Tetragonal Nb2MoNi from first principles

Nb2MoNi was derived from Nb2MoCu (P4/mmm) by replacing Cu by Ni.

Method
r2SCAN: meta-GGA DFT (our DFT code), gave the structure
PBEsol: plane-wave DFT (our DFT code), relaxed for itself

Computing times, on virtual CPUs of a shared AMD EPYC server
Method | k-points | One run
r2SCAN (our DFT code) | 12×12×7 | 39 s on 1 CPU
PBEsol (our DFT code) | 12×12×7 | 26 s on 1 CPU
SCAN (VASP) | 12×12×7 | not given
r2SCAN-L (VASP) | 12×12×7 | not given
HSE06 (our DFT code) | 10×10×6 | 31 s on 4 CPUs
M06-SX (VASP) | 10×10×6 | not given
RPA@r2SCAN (VASP) | n/a | not given
One run is the wall time to compute the 4-atom cell from scratch, at fixed geometry with those k-points, plus any analysis of its bands, orbitals and charges, which differs between methods. M06-SX (VASP) takes its exact exchange from every second k-point along each axis. The RPA's time for a cell covers about twenty starts of its program, on the primitive cell and several k-meshes, which count as one run.

The properties listed below are for a state with no moment on Ni. The plasma energy is the unscreened one, from the bands' slopes on the Fermi surface, which was sampled on a fine grid of its own, and not on the k-mesh. It is not the plasmon's energy, which is shifted by transitions between bands. Among metals that have been measured, Drude fits to optical data mostly come within 10% of such values for simple and noble metals. They are up to about 40% lower for transition metals and their compounds, and lower still for strongly correlated ones. The mean over directions is a root mean square. The product ρλ of resistivity and mean free path follows from the Fermi surface alone, which was sampled on a fine grid of its own, and not on the k-mesh. It assumes one mean free path λ for all electrons, and gives neither ρ nor λ by itself. The smaller it is, the less resistivity a thin film's or wire's surfaces add. As a guide to real films it is rough: among metals that have been measured, fits to resistivity against thickness match it for some, and are larger for most, at times tenfold. The mean over directions is a harmonic one.

Structure
The crystal is tetragonal (P4/mmm). Its primitive cell in JSON:
{"lattice_angstrom": [[3.2199, 0.0, 0.0], [0.0, 3.2199, 0.0], [0.0, 0.0, 5.9933]], "species": ["Ni", "Nb", "Nb", "Mo"], "fractional": [[0.5, 0.5, 0.5], [0.0, 0.0, 0.2552], [0.0, 0.0, 0.7448], [0.5, 0.5, 0.0]]}

Stability
At 0 K, PBEsol finds an imaginary vibration in a supercell of 128 atoms, which may only come from too few k-points, though PBEsol in the program VASP finds no imaginary vibration at the zone centre. The RPA's numerical error is about 5 meV per atom in a crystal with a clear gap and 15 in one without, or at times three times that, so it doesn't resolve smaller differences. Its formation energies count from magnetic elements whose own energies can be 0.1 to 0.2 eV per atom off. In RPA@r2SCAN (VASP), at the r2SCAN geometry, this crystal's formation energy from the elements is −0.087 eV/atom.

Properties
Property | r2SCAN | PBEsol
Formation energy (eV/atom) | −0.086 | −0.096
Volume per atom (Å³) | 15.53 | 15.21
Drude plasma energy (mean over directions), in eV | 5.10 | 5.14
Resistivity times mean free path, ρλ (mean over directions), in 10⁻¹⁶ Ω m² | 8.70 | 8.46

It has no band gap in r2SCAN, and the states at the Fermi level are mainly Nb d and Ni d. It has none in HSE06 or M06-SX either.